SmW3Ni9 (Imm2)

The starting structure is that of TbMo3Fe9 (Imm2), with Tb replaced by Sm, Fe replaced by Ni, and Mo replaced by W.

VASP relaxed the atoms and the lattice in PBE, with PBE PAW potentials (Ni_pv, Sm_3, W_sv), a 520 eV cutoff, Gaussian smearing of 0.1 eV and 6×6×6 k-points along the computed cell's own vectors. The spins are collinear and spin–orbit coupling is left out, so no moment has an orbital part. An atom's moment is the part within a sphere round it, so the atoms' moments needn't add up to the cell's.

Computing times, on virtual CPUs of a shared Intel Xeon server
Method | k-points | Work | Runs | Total CPU time
PBE (VASP) | 6×6×6 | 1 cell of 13 atoms, relaxed | 5 | 7.2 h
A total includes any relaxation, mostly from another method's geometry, and further runs for band edges, spin states, other properties or references, whose cells and meshes can differ.

The 4f electrons of Sm are frozen in the core, as in Sm³⁺, so no computed moment includes theirs. By Hund's rules the free ion has 0.71 μB, from spin and orbit together, and a crystal's field can lower that. The PBE formation energy is against the pure elements, each relaxed by the same method, and has no fitted corrections. In a test on known compounds, such values lay typically 0.05 eV per atom from measured enthalpies, and over 0.18 in one case of ten. It doesn't show whether the crystal is stable against other compounds.

The crystal is orthorhombic, Imm2 (No. 44), with a = 4.712 Å, b = 8.592 Å, c = 8.546 Å. These and the sites are of the conventional cell, and the computed one has 13 atoms.

Element | Site | Position | Spin moment in PBE, without the 4f electrons of Sm (μB)
Ni | 8e | 0.2497, 0.2540, 0.2480 | 0.00
Ni | 2b | 0, 1/2, 0.2829 | 0.00
Ni | 2b | 1/2, 0, 0.2201 | 0.00
Ni | 4d | 0, 0.2731, 0.4975 | 0.00
Ni | 2a | 0, 0, 0.3620 | 0.00
Sm | 2a | 0, 0, 0.0211 | 0.00
W | 2a | 0, 0, 0.6450 | 0.00
W | 4d | 0, 0.3589, 0.9910 | 0.00

Property | Method and value
Net spin moment of the 13-atom cell, without the 4f electrons of Sm | PBE gives 0.00 μB
Formation energy | PBE gives −0.123 eV/atom
Volume | PBE gives 13.31 Å³ per atom

In PBE the state given has no atom with a moment of 0.1 μB or more, and no gap or one of under 0.1 eV. Its spins started with sizes of 1.5 μB on Ni. The crystal was first relaxed from a start with parallel spins, and two other patterns of signs were then tried at that geometry. Both ended with much the same moments as the first. An order that wasn't tried may lie lower. The relaxation kept the symmetry of the atoms and their starting spins. Any distortions of under 0.02 Å were then averaged out.